Relaxed structures: HgZn3S3Te

A uniaxial stress strained HgZn3S3Te along [1-100]. Positive strain is tensile. Indices refer to the conventional cell of the ordered crystal (R3m). The atoms and the rest of the lattice relaxed, so that the only stress is the imposed one.

HgZn3S3Te (R3m), relaxed in r2SCAN+D4:
{"group": "R3m", "cell": {"a": 3.961, "c": 40.174}, "sites": [["Hg", "3a", 0, 0, 0.2399], ["S", "3a", 0, 0, 0.178], ["S", "3a", 0, 0, 0.4362], ["S", "3a", 0, 0, 0.6942], ["Te", "3a", 0, 0, 0.9449], ["Zn", "3a", 0, 0, 0.0103], ["Zn", "3a", 0, 0, 0.4942], ["Zn", "3a", 0, 0, 0.7522]]}

HgZn3S3Te (R3m), relaxed in r2SCANh+SOC:
{"group": "R3m", "cell": {"a": 3.974, "c": 40.242}, "sites": [["Hg", "3a", 0, 0, 0.7599], ["S", "3a", 0, 0, 0.306], ["S", "3a", 0, 0, 0.5637], ["S", "3a", 0, 0, 0.8216], ["Te", "3a", 0, 0, 0.0557], ["Zn", "3a", 0, 0, 0.2478], ["Zn", "3a", 0, 0, 0.5055], ["Zn", "3a", 0, 0, 0.9898]]}

HgZn3S3Te (R3m), relaxed in HSE06:
{"group": "R3m", "cell": {"a": 4.011, "c": 40.251}, "sites": [["Hg", "3a", 0, 0, 0.7592], ["S", "3a", 0, 0, 0.3062], ["S", "3a", 0, 0, 0.5636], ["S", "3a", 0, 0, 0.8213], ["Te", "3a", 0, 0, 0.0561], ["Zn", "3a", 0, 0, 0.2479], ["Zn", "3a", 0, 0, 0.5052], ["Zn", "3a", 0, 0, 0.9904]]}

HgZn3S3Te (R3m), -1.6% uniaxial strain along [1-100], relaxed in r2SCAN (doubtful: the cells may differ in a second way, such as a distortion that only some of them made, so their differences needn't come from the stated change):
{"group": "Cm", "cell": {"a": 6.783, "b": 4.011, "c": 13.713, "beta": 101.46}, "sites": [["Hg", "2a", 0.2903, 0, 0.7194], ["S", "2a", 0.1688, 0.5, 0.0823], ["S", "2a", 0.1741, 0, 0.5348], ["S", "2a", 0.4243, 0, 0.3089], ["Te", "2a", 0.4832, 0.5, 0.8366], ["Zn", "2a", 0.2388, 0.5, 0.256], ["Zn", "2a", 0.4814, 0.5, 0.0293], ["Zn", "2a", 0.4891, 0, 0.4827]]}

HgZn3S3Te (R3m), -1.6% uniaxial strain along [1-100], relaxed in PBEsol (doubtful: the cells may differ in a second way, such as a distortion that only some of them made, so their differences needn't come from the stated change):
{"group": "Cm", "cell": {"a": 6.732, "b": 3.977, "c": 13.635, "beta": 102.11}, "sites": [["Hg", "2a", 0.3012, 0, 0.7193], ["S", "2a", 0.159, 0.5, 0.0814], ["S", "2a", 0.1769, 0, 0.5353], ["S", "2a", 0.4215, 0, 0.3087], ["Te", "2a", 0.496, 0.5, 0.8382], ["Zn", "2a", 0.2347, 0.5, 0.2557], ["Zn", "2a", 0.47, 0.5, 0.0285], ["Zn", "2a", 0.4907, 0, 0.4829]]}

HgZn3S3Te (R3m), -1.6% uniaxial strain along [1-100], relaxed in r2SCANh+SOC:
{"group": "Cm", "cell": {"a": 6.772, "b": 4.002, "c": 13.671, "beta": 100.81}, "sites": [["Hg", "2a", 0.2698, 0, 0.72], ["S", "2a", 0.1747, 0, 0.5357], ["S", "2a", 0.1797, 0.5, 0.0822], ["S", "2a", 0.429, 0, 0.3093], ["Te", "2a", 0.4667, 0.5, 0.8339], ["Zn", "2a", 0.2447, 0.5, 0.2562], ["Zn", "2a", 0.4908, 0, 0.4833], ["Zn", "2a", 0.4946, 0.5, 0.0294]]}

HgZn3S3Te (R3m), -1.6% uniaxial strain along [1-100], relaxed in HSE06:
{"group": "Cm", "cell": {"a": 6.835, "b": 4.036, "c": 13.684, "beta": 100.61}, "sites": [["Hg", "2a", 0.2598, 0, 0.7217], ["S", "2a", 0.1763, 0, 0.5363], ["S", "2a", 0.1846, 0.5, 0.0816], ["S", "2a", 0.4316, 0, 0.3094], ["Te", "2a", 0.4577, 0.5, 0.8325], ["Zn", "2a", 0.2475, 0.5, 0.2561], ["Zn", "2a", 0.4925, 0, 0.484], ["Zn", "2a", 0.4999, 0.5, 0.0284]]}

HgZn3S3Te (R3m), -0.8% uniaxial strain along [1-100], relaxed in r2SCAN (doubtful: the cells may differ in a second way, such as a distortion that only some of them made, so their differences needn't come from the stated change):
{"group": "Cm", "cell": {"a": 6.837, "b": 3.998, "c": 13.675, "beta": 100.88}, "sites": [["Hg", "2a", 0.2799, 0, 0.7197], ["S", "2a", 0.174, 0, 0.5346], ["S", "2a", 0.1749, 0.5, 0.0824], ["S", "2a", 0.4268, 0, 0.3089], ["Te", "2a", 0.4755, 0.5, 0.8355], ["Zn", "2a", 0.2415, 0.5, 0.2563], ["Zn", "2a", 0.4881, 0.5, 0.0299], ["Zn", "2a", 0.4892, 0, 0.4828]]}

HgZn3S3Te (R3m), -0.8% uniaxial strain along [1-100], relaxed in PBEsol (doubtful: the cells may differ in a second way, such as a distortion that only some of them made, so their differences needn't come from the stated change):
{"group": "Cm", "cell": {"a": 6.785, "b": 3.966, "c": 13.596, "beta": 101.4}, "sites": [["Hg", "2a", 0.2894, 0, 0.7193], ["S", "2a", 0.167, 0.5, 0.0817], ["S", "2a", 0.1757, 0, 0.5349], ["S", "2a", 0.4244, 0, 0.3087], ["Te", "2a", 0.4862, 0.5, 0.8366], ["Zn", "2a", 0.2382, 0.5, 0.2561], ["Zn", "2a", 0.479, 0.5, 0.0295], ["Zn", "2a", 0.4899, 0, 0.4831]]}

HgZn3S3Te (R3m), -0.8% uniaxial strain along [1-100], relaxed in r2SCANh+SOC:
{"group": "Cm", "cell": {"a": 6.827, "b": 3.986, "c": 13.637, "beta": 100.19}, "sites": [["Hg", "2a", 0.254, 0, 0.7202], ["S", "2a", 0.1763, 0, 0.5354], ["S", "2a", 0.1876, 0.5, 0.0822], ["S", "2a", 0.4329, 0, 0.3092], ["Te", "2a", 0.4549, 0.5, 0.8332], ["Zn", "2a", 0.0033, 0, 0.0299], ["Zn", "2a", 0.2487, 0.5, 0.2564], ["Zn", "2a", 0.4924, 0, 0.4834]]}

HgZn3S3Te (R3m), +0.8% uniaxial strain along [1-100], relaxed in r2SCAN:
{"group": "Cm", "cell": {"a": 6.947, "b": 3.961, "c": 13.588, "beta": 99.21}, "sites": [["Hg", "2a", 0.2157, 0, 0.7201], ["S", "2a", 0.1834, 0, 0.5343], ["S", "2a", 0.2035, 0.5, 0.0824], ["S", "2a", 0.4421, 0, 0.3088], ["Te", "2a", 0.4275, 0.5, 0.8343], ["Zn", "2a", 0.0203, 0, 0.0305], ["Zn", "2a", 0.2579, 0.5, 0.2566], ["Zn", "2a", 0.4996, 0, 0.483]]}

HgZn3S3Te (R3m), +0.8% uniaxial strain along [1-100], relaxed in r2SCANh+SOC:
{"group": "Cm", "cell": {"a": 6.937, "b": 3.965, "c": 13.559, "beta": 99.4}, "sites": [["Hg", "2a", 0.2265, 0, 0.7207], ["S", "2a", 0.1814, 0, 0.5352], ["S", "2a", 0.1994, 0.5, 0.0819], ["S", "2a", 0.4397, 0, 0.3089], ["Te", "2a", 0.4344, 0.5, 0.8327], ["Zn", "2a", 0.0157, 0, 0.0302], ["Zn", "2a", 0.2555, 0.5, 0.2567], ["Zn", "2a", 0.4974, 0, 0.4838]]}

HgZn3S3Te (R3m), +1.6% uniaxial strain along [1-100], relaxed in r2SCAN:
{"group": "Cm", "cell": {"a": 7.003, "b": 3.947, "c": 13.567, "beta": 99.13}, "sites": [["Hg", "2a", 0.216, 0, 0.7202], ["S", "2a", 0.1841, 0, 0.5342], ["S", "2a", 0.2028, 0.5, 0.0823], ["S", "2a", 0.4421, 0, 0.3087], ["Te", "2a", 0.429, 0.5, 0.8341], ["Zn", "2a", 0.0189, 0, 0.0307], ["Zn", "2a", 0.2573, 0.5, 0.2567], ["Zn", "2a", 0.4998, 0, 0.4831]]}

HgZn3S3Te (R3m), +1.6% uniaxial strain along [1-100], relaxed in PBEsol:
{"group": "Cm", "cell": {"a": 6.948, "b": 3.913, "c": 13.468, "beta": 98.89}, "sites": [["Hg", "2a", 0.211, 0, 0.7196], ["S", "2a", 0.1844, 0, 0.5344], ["S", "2a", 0.2059, 0.5, 0.0819], ["S", "2a", 0.4432, 0, 0.3086], ["Te", "2a", 0.4244, 0.5, 0.8344], ["Zn", "2a", 0.0001, 0.5, 0.4834], ["Zn", "2a", 0.0224, 0, 0.031], ["Zn", "2a", 0.2586, 0.5, 0.2568]]}

HgZn3S3Te (R3m), +1.6% uniaxial strain along [1-100], relaxed in r2SCAN+D4:
{"group": "Cm", "cell": {"a": 6.971, "b": 3.928, "c": 13.516, "beta": 99.07}, "sites": [["Hg", "2a", 0.2116, 0, 0.7198], ["S", "2a", 0.1858, 0, 0.534], ["S", "2a", 0.2041, 0.5, 0.0823], ["S", "2a", 0.4429, 0, 0.3086], ["Te", "2a", 0.426, 0.5, 0.8346], ["Zn", "2a", 0.0013, 0.5, 0.4831], ["Zn", "2a", 0.0202, 0, 0.0309], ["Zn", "2a", 0.2581, 0.5, 0.2568]]}

HgZn3S3Te (R3m), +1.6% uniaxial strain along [1-100], relaxed in r2SCANh+SOC:
{"group": "Cm", "cell": {"a": 6.992, "b": 3.956, "c": 13.523, "beta": 99.24}, "sites": [["Hg", "2a", 0.2212, 0, 0.721], ["S", "2a", 0.1831, 0, 0.5351], ["S", "2a", 0.201, 0.5, 0.0816], ["S", "2a", 0.4411, 0, 0.3088], ["Te", "2a", 0.4312, 0.5, 0.8325], ["Zn", "2a", 0.017, 0, 0.0301], ["Zn", "2a", 0.2565, 0.5, 0.2568], ["Zn", "2a", 0.4988, 0, 0.484]]}

HgZn3S3Te (R3m), +1.6% uniaxial strain along [1-100], relaxed in HSE06:
{"group": "Cm", "cell": {"a": 7.058, "b": 3.988, "c": 13.563, "beta": 99.46}, "sites": [["Hg", "2a", 0.2353, 0, 0.7227], ["S", "2a", 0.1803, 0, 0.5358], ["S", "2a", 0.1956, 0.5, 0.0811], ["S", "2a", 0.4378, 0, 0.3088], ["Te", "2a", 0.4416, 0.5, 0.8314], ["Zn", "2a", 0.0108, 0, 0.0291], ["Zn", "2a", 0.2529, 0.5, 0.2566], ["Zn", "2a", 0.4958, 0, 0.4845]]}

HgZn3S3Te (R3m), +1.6% uniaxial strain along [1-100], other dimensions held, relaxed in r2SCAN:
{"group": "Cm", "cell": {"a": 7.002, "b": 3.979, "c": 13.639, "beta": 99.85}, "sites": [["Hg", "2a", 0.2356, 0, 0.7208], ["S", "2a", 0.1807, 0, 0.5342], ["S", "2a", 0.1945, 0.5, 0.0823], ["S", "2a", 0.4375, 0, 0.3087], ["Te", "2a", 0.444, 0.5, 0.8335], ["Zn", "2a", 0.0096, 0, 0.0308], ["Zn", "2a", 0.2524, 0.5, 0.2567], ["Zn", "2a", 0.4959, 0, 0.483]]}

HgZn3S3Te (R3m), +1.6% uniaxial strain along [1-100], other dimensions held, relaxed in PBEsol:
{"group": "Cm", "cell": {"a": 6.948, "b": 3.948, "c": 13.548, "beta": 99.84}, "sites": [["Hg", "2a", 0.2373, 0, 0.7203], ["S", "2a", 0.1806, 0, 0.5345], ["S", "2a", 0.1935, 0.5, 0.082], ["S", "2a", 0.437, 0, 0.3086], ["Te", "2a", 0.4456, 0.5, 0.8334], ["Zn", "2a", 0.0086, 0, 0.0311], ["Zn", "2a", 0.2518, 0.5, 0.2568], ["Zn", "2a", 0.4955, 0, 0.4833]]}

HgZn3S3Te (R3m), +1.6% uniaxial strain along [1-100], other dimensions held, relaxed in r2SCANh+SOC:
{"group": "Cm", "cell": {"a": 6.992, "b": 3.974, "c": 13.617, "beta": 99.86}, "sites": [["Hg", "2a", 0.2469, 0, 0.7212], ["S", "2a", 0.1787, 0, 0.5353], ["S", "2a", 0.1904, 0.5, 0.0818], ["S", "2a", 0.4349, 0, 0.309], ["Te", "2a", 0.4511, 0.5, 0.8323], ["Zn", "2a", 0.0048, 0, 0.0301], ["Zn", "2a", 0.2496, 0.5, 0.2566], ["Zn", "2a", 0.4936, 0, 0.4838]]}

HgZn3S3Te (R3m), +1.6% uniaxial strain along [1-100], other dimensions held, relaxed in HSE06:
{"group": "Cm", "cell": {"a": 7.058, "b": 4.011, "c": 13.621, "beta": 99.95}, "sites": [["Hg", "2a", 0.2374, 0, 0.7229], ["S", "2a", 0.1804, 0, 0.5361], ["S", "2a", 0.1941, 0.5, 0.0811], ["S", "2a", 0.4374, 0, 0.3089], ["Te", "2a", 0.4434, 0.5, 0.8311], ["Zn", "2a", 0.0091, 0, 0.0289], ["Zn", "2a", 0.2524, 0.5, 0.2565], ["Zn", "2a", 0.4958, 0, 0.4845]]}
